Ca2Co2Zn (Immm)

Ca2Co2Zn was built from Ca2Ir2Zn (Immm) by replacing Ir by Co.

How was it computed?
We optimised the atoms and lattice with plane-wave PBEsol, keeping the symmetry. For comparison we relaxed it with the hybrid HSE06, the machine-learned potential PET-OMat-S and r2SCAN.

Computing times, on virtual CPUs of a shared AMD EPYC server
Method | k-points | One run
PBEsol | 12×12×12 | 2.4 min on 1 CPU
r2SCAN | 12×12×12 | 91 s on 2 CPUs
HSE06 | 10×10×10 | 1.7 min on 16 CPUs
HISS | 10×10×10 | 95 s on 16 CPUs
PET-OMat-S | n/a | under 1 s on 1 CPU
PBEsol+DMFT (w2dynamics) | 8×8×8 | not given
One run is the wall time to compute the 5-atom cell from scratch, at fixed geometry with those k-points, plus any analysis of its bands, orbitals and charges, which differs between methods. DMFT's k-points and times are for primitive cells, which can have fewer atoms, and one run covers its bands and all the iterations of its loop.

HSE06 tends to make a metal's bands too wide and its moments too large, so a GGA is often nearer to measurement. The density of states is a broadened average over interpolated bands, and can be 20% or more from the value at the Fermi level itself. Bulk Ca2Co2Zn was computed with parallel spins. At its relaxed geometry under PBEsol, the lower of two antiparallel starts ends within 15 meV per magnetic atom, so the true order is left open.

What does the calculation predict?
Formation energy (eV/atom): PBEsol gives 0.028, PET-OMat-S gives −0.005
Spin moment per atom (μB): PBEsol gives 0.28, HSE06 gives 0.60, r2SCAN gives 0.42
Volume per atom (Å³): PBEsol gives 18.26, PET-OMat-S gives 19.23
Bulk modulus (GPa): PBEsol gives 69, PET-OMat-S gives 60
Density of states at E_F (states/eV per atom): PBEsol gives 0.62, HSE06 gives 0.42, r2SCAN gives 0.84
Shear modulus (GPa): PBEsol gives 35, PET-OMat-S gives 32

It has no band gap in PBEsol. It has none in HSE06 or HISS either. Dynamical mean-field theory (PBEsol+DMFT in w2dynamics; U = 7.3 eV and J = 0.88 eV on Co d) describes the paramagnet at 600 K. Such results depend on U and J. The paramagnet is a Fermi liquid. It has a mass enhancement of 2.1 and no large unscreened d moment.

What is known of its stability?
At 0 K, PBEsol finds no imaginary vibration at the zone centre, though r2SCAN finds it unstable, with imaginary vibration at the zone centre (down to 107i cm⁻¹). In PBEsol it is unstable against its elements.

Where are the atoms?
The crystal is orthorhombic (Immm). Its primitive cell in extended XYZ format, in Å:
5
Lattice="-2.1315 2.4039 4.4546 2.1315 -2.4039 4.4546 2.1315 2.4039 -4.4546" pbc="T T T"
Ca 0 0 2.704
Ca 0 0 6.206
Zn 2.132 0 0
Co 0 1.233 0
Co 0 3.575 0